Relaxed structures from a DFT study of Bi on Mg's site in MgO (Fm-3m)

They can include metastable forms, forms that only their symmetry keeps from distorting, and reference structures, such as a clean host or a free molecule. Many lattices were held, and may come from another functional.

A supercell with the defect (1 Bi, 31 Mg and 32 O atoms, charge +1), relaxed in r2SCAN:
64
Lattice="0 8.3859 0 -8.3859 0 0 0 0 8.3859" pbc="T T T"
O -6.139 -0.001 0
Mg -4.193 -0.001 0
O -2.247 -0.001 0
O -4.193 2.115 0
Mg -6.229 2.156 0
Mg -2.157 2.156 0
O 0.001 2.246 0
O -6.27 4.192 0
Mg -4.192 4.192 0
O -2.115 4.192 0
Mg 0 4.192 0
O 0 6.138 0
Mg -6.229 6.228 0
Mg -2.157 6.228 0
O -4.193 6.27 0
Bi 0 8.385 0
O -4.193 -0.001 2.115
O -6.299 2.086 2.087
Mg -4.193 2.104 2.104
O -2.086 2.086 2.087
Mg -6.281 4.192 2.104
O -4.192 4.192 2.1
Mg -2.104 4.192 2.104
O 0.001 4.192 2.115
O -6.299 6.298 2.087
Mg -4.193 6.281 2.104
O -2.086 6.299 2.087
Mg -6.229 -0.001 2.158
Mg -2.157 -0.001 2.158
O 0 -0.001 2.248
Mg 0.001 2.156 2.158
Mg 0.001 6.227 2.158
O -6.27 0 4.193
Mg -4.193 0 4.193
O -2.115 -0.001 4.193
Mg 0.001 -0.001 4.193
Mg -6.281 2.104 4.193
O -4.192 2.099 4.193
Mg -2.104 2.104 4.193
O 0.001 2.115 4.193
O -6.285 4.192 4.193
Mg -4.192 4.193 4.193
O -2.099 4.192 4.193
Mg 0.001 4.192 4.193
Mg -6.281 6.281 4.193
O -4.192 6.286 4.193
Mg -2.104 6.281 4.193
O 0.001 6.27 4.193
O 0 -0.001 6.139
Mg -6.229 -0.001 6.229
Mg -2.157 -0.001 6.229
Mg 0.001 2.156 6.229
Mg 0.001 6.228 6.229
O -4.193 -0.001 6.271
O -6.299 2.086 6.299
Mg -4.193 2.104 6.281
O -2.086 2.086 6.299
Mg -6.281 4.192 6.281
O -4.192 4.192 6.286
Mg -2.104 4.192 6.281
O 0.001 4.192 6.271
O -6.299 6.298 6.299
Mg -4.193 6.281 6.281
O -2.086 6.299 6.299

A supercell with the defect (1 Bi, 107 Mg and 108 O atoms, charge +1), relaxed in r2SCAN:
216
Lattice="0 12.5789 0 -12.5789 0 0 0 0 12.5789" pbc="T T T"
O -10.315 0 0
Mg -8.319 0 0
O -6.289 0 0
Mg -4.26 0 0
O -2.263 0 0
Bi 0 -0.001 0
O -8.364 2.112 0
Mg -6.289 2.115 0
O -4.214 2.112 0
Mg -10.412 2.166 0
Mg -2.167 2.166 0
O 0 2.263 0
O -10.466 4.214 0
Mg -8.367 4.211 0
O -6.289 4.202 0
Mg -4.211 4.211 0
O -2.112 4.214 0
Mg 0 4.259 0
Mg -10.464 6.289 0
O -8.377 6.289 0
Mg -6.289 6.289 0
O -4.202 6.289 0
Mg -2.115 6.289 0
O 0 6.289 0
Mg 0 8.318 0
O -10.466 8.364 0
Mg -8.367 8.367 0
O -6.289 8.377 0
Mg -4.211 8.367 0
O -2.112 8.364 0
O 0 10.315 0
Mg -10.412 10.412 0
Mg -2.167 10.412 0
O -8.364 10.466 0
Mg -6.289 10.464 0
O -4.214 10.466 0
O -8.364 0 2.112
Mg -6.289 0 2.115
O -4.214 0 2.112
O -10.49 2.089 2.089
Mg -8.369 2.105 2.105
O -6.289 2.1 2.1
Mg -4.209 2.105 2.106
O -2.089 2.089 2.089
Mg -10.473 4.21 2.105
O -8.385 4.194 2.099
Mg -6.289 4.199 2.103
O -4.193 4.194 2.099
Mg -2.105 4.209 2.106
O 0 4.214 2.113
O -10.479 6.289 2.1
Mg -8.38 6.29 2.103
O -6.289 6.289 2.1
Mg -4.199 6.289 2.103
O -2.1 6.289 2.1
Mg 0 6.289 2.115
Mg -10.474 8.369 2.105
O -8.385 8.385 2.099
Mg -6.289 8.38 2.103
O -4.194 8.385 2.099
Mg -2.105 8.369 2.105
O 0 8.364 2.112
O -10.49 10.49 2.089
Mg -8.369 10.474 2.105
O -6.289 10.479 2.1
Mg -4.209 10.474 2.105
O -2.089 10.49 2.089
Mg -10.412 0 2.167
Mg -2.167 0 2.167
Mg 0 2.166 2.167
Mg 0 10.412 2.167
O 0 0 2.264
O -10.466 0 4.214
Mg -8.367 0 4.211
O -6.289 0 4.202
Mg -4.211 0 4.211
O -2.112 0 4.215
Mg -10.473 2.105 4.21
O -8.385 2.099 4.194
Mg -6.289 2.103 4.199
O -4.193 2.099 4.194
Mg -2.105 2.105 4.21
O 0 2.112 4.215
O -10.48 4.194 4.194
Mg -8.381 4.197 4.197
O -6.289 4.194 4.195
Mg -4.197 4.197 4.197
O -2.099 4.194 4.194
Mg 0 4.211 4.212
Mg -10.476 6.29 4.199
O -8.384 6.289 4.194
Mg -6.289 6.29 4.197
O -4.194 6.289 4.194
Mg -2.103 6.289 4.199
O 0 6.289 4.202
O -10.48 8.385 4.194
Mg -8.382 8.382 4.197
O -6.289 8.384 4.194
Mg -4.197 8.382 4.197
O -2.099 8.385 4.194
Mg 0 8.367 4.211
Mg -10.474 10.474 4.209
O -8.385 10.48 4.194
Mg -6.289 10.476 4.199
O -4.194 10.48 4.194
Mg -2.105 10.474 4.21
O 0 10.466 4.215
Mg 0 0 4.26
Mg -10.464 0 6.289
O -8.377 0 6.289
Mg -6.289 0 6.289
O -4.202 0 6.289
Mg -2.115 0 6.289
O 0 0 6.289
O -10.479 2.1 6.29
Mg -8.38 2.103 6.29
O -6.289 2.099 6.29
Mg -4.199 2.103 6.29
O -2.1 2.1 6.29
Mg 0 2.115 6.29
Mg -10.476 4.199 6.29
O -8.384 4.194 6.29
Mg -6.289 4.197 6.29
O -4.194 4.194 6.29
Mg -2.103 4.199 6.29
O 0 4.202 6.29
O -10.479 6.289 6.289
Mg -8.382 6.289 6.289
O -6.289 6.289 6.289
Mg -4.197 6.289 6.289
O -2.1 6.289 6.289
Mg 0 6.289 6.289
Mg -10.476 8.38 6.289
O -8.384 8.384 6.289
Mg -6.289 8.382 6.289
O -4.194 8.384 6.289
Mg -2.103 8.38 6.289
O 0 8.377 6.289
O -10.479 10.479 6.289
Mg -8.38 10.476 6.289
O -6.289 10.479 6.289
Mg -4.199 10.476 6.289
O -2.1 10.479 6.289
Mg 0 10.464 6.289
Mg 0 0 8.319
O -10.466 0 8.364
Mg -8.367 0 8.368
O -6.289 0 8.377
Mg -4.211 0 8.367
O -2.112 0 8.364
Mg -10.473 2.105 8.369
O -8.385 2.099 8.385
Mg -6.289 2.102 8.38
O -4.194 2.098 8.385
Mg -2.105 2.105 8.369
O 0 2.112 8.364
O -10.48 4.193 8.385
Mg -8.381 4.197 8.382
O -6.289 4.194 8.385
Mg -4.197 4.197 8.382
O -2.099 4.193 8.385
Mg 0 4.211 8.368
Mg -10.476 6.289 8.38
O -8.384 6.289 8.385
Mg -6.289 6.289 8.382
O -4.194 6.289 8.384
Mg -2.103 6.289 8.38
O 0 6.289 8.377
O -10.48 8.385 8.385
Mg -8.382 8.381 8.382
O -6.289 8.384 8.384
Mg -4.197 8.381 8.381
O -2.099 8.385 8.385
Mg 0 8.367 8.367
Mg -10.474 10.473 8.369
O -8.385 10.48 8.385
Mg -6.289 10.476 8.38
O -4.194 10.48 8.385
Mg -2.105 10.473 8.369
O 0 10.466 8.364
O 0 0 10.315
Mg -10.412 0 10.412
Mg -2.167 0 10.412
Mg 0 2.166 10.412
Mg 0 10.411 10.412
O -8.364 0 10.467
Mg -6.289 0 10.464
O -4.214 0 10.466
O -10.49 2.089 10.49
Mg -8.369 2.105 10.474
O -6.289 2.1 10.479
Mg -4.209 2.105 10.474
O -2.089 2.088 10.49
Mg -10.473 4.209 10.474
O -8.385 4.193 10.48
Mg -6.289 4.198 10.476
O -4.194 4.193 10.48
Mg -2.105 4.209 10.474
O 0 4.214 10.467
O -10.479 6.289 10.479
Mg -8.38 6.289 10.476
O -6.289 6.289 10.479
Mg -4.199 6.289 10.476
O -2.1 6.289 10.479
Mg 0 6.289 10.464
Mg -10.474 8.369 10.473
O -8.385 8.385 10.48
Mg -6.289 8.38 10.476
O -4.194 8.385 10.48
Mg -2.105 8.369 10.473
O 0 8.364 10.466
O -10.49 10.49 10.49
Mg -8.369 10.473 10.474
O -6.289 10.479 10.479
Mg -4.209 10.473 10.473
O -2.089 10.49 10.49

A supercell with the defect (1 Bi, 31 Mg and 32 O atoms, charge +1), relaxed in HSE06 with r2SCAN's correction to the forces for the k-mesh:
64
Lattice="0 8.3936 0 -8.3936 0 0 0 0 8.3936" pbc="T T T"
O -6.149 -0.001 0
Mg -4.197 -0.001 0
O -2.244 -0.001 0
Bi 0 -0.001 0
O -4.197 2.117 0
Mg -6.233 2.159 0
Mg -2.16 2.159 0
O 0 2.244 0
O -6.276 4.196 0
Mg -4.196 4.196 0
O -2.117 4.196 0
Mg 0 4.196 0
O 0.001 6.149 0
Mg -6.234 6.233 0
Mg -2.16 6.233 0
O -4.197 6.276 0
O -4.197 -0.001 2.117
O -6.304 2.088 2.089
Mg -4.196 2.106 2.106
O -2.088 2.088 2.089
Mg -6.286 4.196 2.106
O -4.196 4.196 2.102
Mg -2.106 4.196 2.106
O 0.001 4.196 2.117
O -6.304 6.304 2.089
Mg -4.196 6.286 2.106
O -2.088 6.304 2.089
Mg -6.234 -0.001 2.16
Mg -2.16 -0.001 2.16
O 0.001 -0.001 2.245
Mg 0.001 2.159 2.16
Mg 0.001 6.233 2.16
O -6.276 -0.001 4.197
Mg -4.196 -0.001 4.197
O -2.117 -0.001 4.197
Mg 0 -0.001 4.197
Mg -6.286 2.106 4.197
O -4.196 2.101 4.197
Mg -2.106 2.106 4.197
O 0.001 2.117 4.197
O -6.291 4.196 4.197
Mg -4.196 4.196 4.197
O -2.101 4.196 4.197
Mg 0.001 4.196 4.197
Mg -6.286 6.286 4.197
O -4.196 6.291 4.197
Mg -2.106 6.286 4.197
O 0.001 6.276 4.197
O 0 -0.001 6.15
Mg -6.233 -0.001 6.234
Mg -2.16 -0.001 6.234
Mg 0.001 2.159 6.234
Mg 0.001 6.233 6.234
O -4.197 -0.001 6.276
O -6.304 2.088 6.305
Mg -4.196 2.106 6.287
O -2.088 2.088 6.305
Mg -6.286 4.196 6.287
O -4.196 4.196 6.292
Mg -2.106 4.196 6.287
O 0.001 4.196 6.276
O -6.304 6.304 6.305
Mg -4.196 6.286 6.287
O -2.088 6.304 6.305

A supercell with the defect (1 Bi, 31 Mg and 32 O atoms, charge +1), relaxed in PBEsol with r2SCAN's correction to the forces for the k-mesh:
64
Lattice="0 8.4158 0 -8.4158 0 0 0 0 8.4158" pbc="T T T"
O -6.164 -0.001 0
Mg -4.208 -0.001 0
O -2.252 -0.001 0
Bi 0 -0.001 0
O -4.208 2.121 0
Mg -6.252 2.163 0
Mg -2.164 2.163 0
O 0 2.251 0
O -6.294 4.207 0
Mg -4.207 4.207 0
O -2.121 4.207 0
Mg 0 4.207 0
O 0 6.163 0
Mg -6.252 6.251 0
O -4.208 6.294 0
Mg -2.164 6.251 0
O -4.208 -0.001 2.121
O -6.321 2.093 2.094
Mg -4.207 2.111 2.112
O -2.093 2.093 2.094
Mg -6.303 4.207 2.112
O -4.207 4.207 2.107
Mg -2.111 4.207 2.112
O 0.001 4.207 2.121
O -6.321 6.321 2.094
Mg -4.207 6.303 2.112
O -2.093 6.321 2.094
Mg -6.252 -0.001 2.164
Mg -2.164 -0.001 2.164
Mg 0.001 2.163 2.164
Mg 0 6.251 2.164
O 0 -0.001 2.253
O -6.294 -0.001 4.208
Mg -4.207 -0.001 4.208
O -2.121 -0.001 4.208
Mg 0 -0.001 4.208
Mg -6.303 2.111 4.208
O -4.207 2.106 4.208
Mg -2.111 2.111 4.208
O 0.001 2.121 4.208
O -6.308 4.207 4.208
Mg -4.207 4.207 4.208
O -2.106 4.207 4.208
Mg 0.001 4.207 4.208
Mg -6.303 6.303 4.208
O -4.207 6.308 4.208
Mg -2.111 6.303 4.208
O 0.001 6.294 4.208
O 0 -0.001 6.164
Mg -6.252 -0.001 6.252
O -4.208 -0.001 6.294
Mg -2.164 -0.001 6.253
O -6.321 2.093 6.322
Mg -4.207 2.111 6.304
O -2.094 2.093 6.322
Mg 0.001 2.163 6.252
Mg -6.303 4.207 6.304
O -4.207 4.207 6.309
Mg -2.111 4.207 6.304
O 0.001 4.207 6.294
O -6.321 6.321 6.322
Mg -4.207 6.303 6.304
O -2.093 6.321 6.322
Mg 0.001 6.251 6.252
